Relaxed structures: CsLaTe2

In CsLaTe2, one Te atom in 14 (site 1 of 2) was replaced by S, As or Bi. All runs used one cell of 28 atoms, in which the atoms and the lattice relaxed.

CsLaTe2 (R3m), relaxed in r2SCAN+D4:
{"group": "R3m", "cell": {"a": 4.727, "c": 27.015}, "sites": [["Cs", "3a", 0, 0, 0.9999], ["La", "3a", 0, 0, 0.8312], ["Te", "3a", 0, 0, 0.2304], ["Te", "3a", 0, 0, 0.4322]]}

S substituting for Te (site 1 of 2) in CsLaTe2 (R3m), 1 in 14, relaxed in r2SCAN:
{"group": "R3", "cell": {"a": 12.479, "c": 26.982}, "sites": [["Cs", "3a", 0, 0, 0.4272], ["Cs", "9b", 0.0505, 0.8115, 0.0943], ["Cs", "9b", 0.1522, 0.4388, 0.4303], ["La", "3a", 0, 0, 0.2597], ["La", "9b", 0.0451, 0.8184, 0.9245], ["La", "9b", 0.1442, 0.4267, 0.2591], ["S", "3a", 0, 0, 0.8745], ["Te", "3a", 0, 0, 0.6581], ["Te", "9b", 0.0441, 0.8052, 0.3244], ["Te", "9b", 0.0509, 0.8098, 0.5266], ["Te", "9b", 0.14, 0.425, 0.6596], ["Te", "9b", 0.1429, 0.4259, 0.8599]]}

S substituting for Te (site 1 of 2) in CsLaTe2 (R3m), 1 in 14, relaxed in PBEsol:
{"group": "R3", "cell": {"a": 12.277, "c": 26.47}, "sites": [["Cs", "3a", 0, 0, 0.5728], ["Cs", "9b", 0.0468, 0.2285, 0.2364], ["Cs", "9b", 0.1449, 0.7169, 0.5723], ["La", "3a", 0, 0, 0.7402], ["La", "9b", 0.0507, 0.2398, 0.4075], ["La", "9b", 0.1517, 0.7118, 0.7424], ["S", "3a", 0, 0, 0.126], ["Te", "3a", 0, 0, 0.3412], ["Te", "9b", 0.0484, 0.2418, 0.0066], ["Te", "9b", 0.05, 0.2401, 0.8072], ["Te", "9b", 0.1377, 0.7101, 0.3417], ["Te", "9b", 0.1433, 0.7172, 0.1406]]}

S substituting for Te (site 1 of 2) in CsLaTe2 (R3m), 1 in 14, relaxed in r2SCAN+D4:
{"group": "R3", "cell": {"a": 12.428, "c": 26.887}, "sites": [["Cs", "3a", 0, 0, 0.8557], ["Cs", "9b", 0.0505, 0.8116, 0.5229], ["Cs", "9b", 0.1529, 0.4398, 0.859], ["La", "3a", 0, 0, 0.6883], ["La", "9b", 0.0451, 0.8183, 0.3531], ["La", "9b", 0.1442, 0.4267, 0.6877], ["S", "3a", 0, 0, 0.3025], ["Te", "3a", 0, 0, 0.0869], ["Te", "9b", 0.0441, 0.8051, 0.7534], ["Te", "9b", 0.0509, 0.8098, 0.9548], ["Te", "9b", 0.14, 0.4249, 0.0885], ["Te", "9b", 0.143, 0.426, 0.2882]]}

As substituting for Te (site 1 of 2) in CsLaTe2 (R3m), 1 in 14, relaxed in r2SCAN:
{"group": "R3", "cell": {"a": 12.485, "c": 27.123}, "sites": [["As", "3a", 0, 0, 0.8696], ["Cs", "3a", 0, 0, 0.4277], ["Cs", "9b", 0.0491, 0.8102, 0.0944], ["Cs", "9b", 0.1518, 0.4379, 0.4307], ["La", "3a", 0, 0, 0.259], ["La", "9b", 0.0453, 0.8174, 0.9246], ["La", "9b", 0.1434, 0.4275, 0.2593], ["Te", "3a", 0, 0, 0.6581], ["Te", "9b", 0.0449, 0.8067, 0.3245], ["Te", "9b", 0.0493, 0.8104, 0.527], ["Te", "9b", 0.1394, 0.4249, 0.6597], ["Te", "9b", 0.1427, 0.4275, 0.8602]]}

As substituting for Te (site 1 of 2) in CsLaTe2 (R3m), 1 in 14, relaxed in PBEsol:
{"group": "R3", "cell": {"a": 12.271, "c": 26.635}, "sites": [["As", "3a", 0, 0, 0.2976], ["Cs", "3a", 0, 0, 0.8562], ["Cs", "9b", 0.049, 0.8103, 0.523], ["Cs", "9b", 0.1518, 0.4378, 0.8594], ["La", "3a", 0, 0, 0.6876], ["La", "9b", 0.0453, 0.8171, 0.3531], ["La", "9b", 0.1433, 0.4275, 0.6879], ["Te", "3a", 0, 0, 0.0872], ["Te", "9b", 0.0443, 0.8062, 0.7536], ["Te", "9b", 0.049, 0.8106, 0.9551], ["Te", "9b", 0.1393, 0.4248, 0.0889], ["Te", "9b", 0.1429, 0.4277, 0.2882]]}

As substituting for Te (site 1 of 2) in CsLaTe2 (R3m), 1 in 14, relaxed in r2SCAN+D4:
{"group": "R3", "cell": {"a": 12.432, "c": 27.04}, "sites": [["As", "3a", 0, 0, 0.1307], ["Cs", "3a", 0, 0, 0.5724], ["Cs", "9b", 0.0472, 0.2284, 0.236], ["Cs", "9b", 0.1436, 0.7158, 0.5723], ["La", "3a", 0, 0, 0.741], ["La", "9b", 0.0493, 0.2392, 0.4074], ["La", "9b", 0.1506, 0.7119, 0.742], ["Te", "3a", 0, 0, 0.3417], ["Te", "9b", 0.0479, 0.242, 0.0065], ["Te", "9b", 0.0487, 0.2392, 0.8068], ["Te", "9b", 0.14, 0.7115, 0.3418], ["Te", "9b", 0.1437, 0.7159, 0.14]]}

Bi substituting for Te (site 1 of 2) in CsLaTe2 (R3m), 1 in 14, spin-polarized, relaxed in r2SCAN:
{"group": "R3", "cell": {"a": 12.632, "c": 26.984}, "sites": [["Bi", "3a", 0, 0, 0.8519], ["Cs", "3a", 0, 0, 0.2856], ["Cs", "9b", 0.0468, 0.2424, 0.9522], ["Cs", "9b", 0.1417, 0.7126, 0.286], ["La", "3a", 0, 0, 0.4545], ["La", "9b", 0.0454, 0.237, 0.121], ["La", "9b", 0.1372, 0.7158, 0.4547], ["Te", "3a", 0, 0, 0.0546], ["Te", "9b", 0.0449, 0.2353, 0.5198], ["Te", "9b", 0.047, 0.2347, 0.7238], ["Te", "9b", 0.1433, 0.7115, 0.8532], ["Te", "9b", 0.1462, 0.7179, 0.0553]]}

Bi substituting for Te (site 1 of 2) in CsLaTe2 (R3m), 1 in 14, spin-polarized, relaxed in PBEsol:
{"group": "R3", "cell": {"a": 12.354, "c": 26.68}, "sites": [["Bi", "3a", 0, 0, 0.1404], ["Cs", "3a", 0, 0, 0.571], ["Cs", "9b", 0.0479, 0.2407, 0.239], ["Cs", "9b", 0.1417, 0.7132, 0.5712], ["La", "3a", 0, 0, 0.7409], ["La", "9b", 0.0466, 0.2376, 0.4071], ["La", "9b", 0.141, 0.7148, 0.7393], ["Te", "3a", 0, 0, 0.3411], ["Te", "9b", 0.0473, 0.2379, 0.0075], ["Te", "9b", 0.0474, 0.2383, 0.8061], ["Te", "9b", 0.1427, 0.7139, 0.1393], ["Te", "9b", 0.1448, 0.7154, 0.3408]]}

Bi substituting for Te (site 1 of 2) in CsLaTe2 (R3m), 1 in 14, spin-polarized, relaxed in r2SCAN+D4:
{"group": "R3", "cell": {"a": 12.581, "c": 26.896}, "sites": [["Bi", "3a", 0, 0, 0.1381], ["Cs", "3a", 0, 0, 0.5713], ["Cs", "9b", 0.0467, 0.2423, 0.238], ["Cs", "9b", 0.1416, 0.7126, 0.5717], ["La", "3a", 0, 0, 0.7401], ["La", "9b", 0.0454, 0.2371, 0.4067], ["La", "9b", 0.1374, 0.7158, 0.7404], ["Te", "3a", 0, 0, 0.34], ["Te", "9b", 0.045, 0.2354, 0.8058], ["Te", "9b", 0.047, 0.2347, 0.0091], ["Te", "9b", 0.1433, 0.7116, 0.1392], ["Te", "9b", 0.1462, 0.7179, 0.3406]]}
